Relaxed structures: RuAl

In strained RuAl, one Al atom in 16 was replaced by Ga, Ge or In. All runs used one cell of 32 atoms, in which the atoms and the lattice normal to the strained plane relaxed.

Ga substituting for Al in RuAl (P4/mmm), under -2.4% of biaxial strain in the (001) plane, 1 in 16, relaxed in PBEsol (VASP):
{"group": "I4/mmm", "cell": {"a": 8.216, "c": 12.207}, "sites": [["Al", "2b", 0, 0, 0.5], ["Al", "4c", 0, 0.5, 0], ["Al", "4d", 0, 0.5, 0.25], ["Al", "4e", 0, 0, 0.2518], ["Al", "8f", 0.25, 0.25, 0.25], ["Al", "8h", 0.2487, 0.2487, 0.5], ["Ga", "2a", 0, 0, 0], ["Ru", "16n", 0, 0.2492, 0.1249], ["Ru", "16n", 0, 0.2507, 0.3749]]}

Ge substituting for Al in RuAl (P4/mmm), under -2.4% of biaxial strain in the (001) plane, 1 in 16, relaxed in PBEsol (VASP):
{"group": "I4/mmm", "cell": {"a": 8.216, "c": 12.193}, "sites": [["Al", "2b", 0, 0, 0.5], ["Al", "4c", 0, 0.5, 0], ["Al", "4d", 0, 0.5, 0.25], ["Al", "4e", 0, 0, 0.2532], ["Al", "8f", 0.25, 0.25, 0.25], ["Al", "8h", 0.2468, 0.2468, 0.5], ["Ge", "2a", 0, 0, 0], ["Ru", "16n", 0, 0.2475, 0.1237], ["Ru", "16n", 0, 0.2512, 0.3745]]}

In substituting for Al in RuAl (P4/mmm), under -2.4% of biaxial strain in the (001) plane, 1 in 16, relaxed in PBEsol (VASP):
{"group": "I4/mmm", "cell": {"a": 8.216, "c": 12.341}, "sites": [["Al", "2b", 0, 0, 0.5], ["Al", "4c", 0, 0.5, 0], ["Al", "4d", 0, 0.5, 0.25], ["Al", "4e", 0, 0, 0.2511], ["Al", "8f", 0.25, 0.25, 0.25], ["Al", "8h", 0.2482, 0.2482, 0.5], ["In", "2a", 0, 0, 0], ["Ru", "16n", 0, 0.2498, 0.3751], ["Ru", "16n", 0, 0.2547, 0.1279]]}
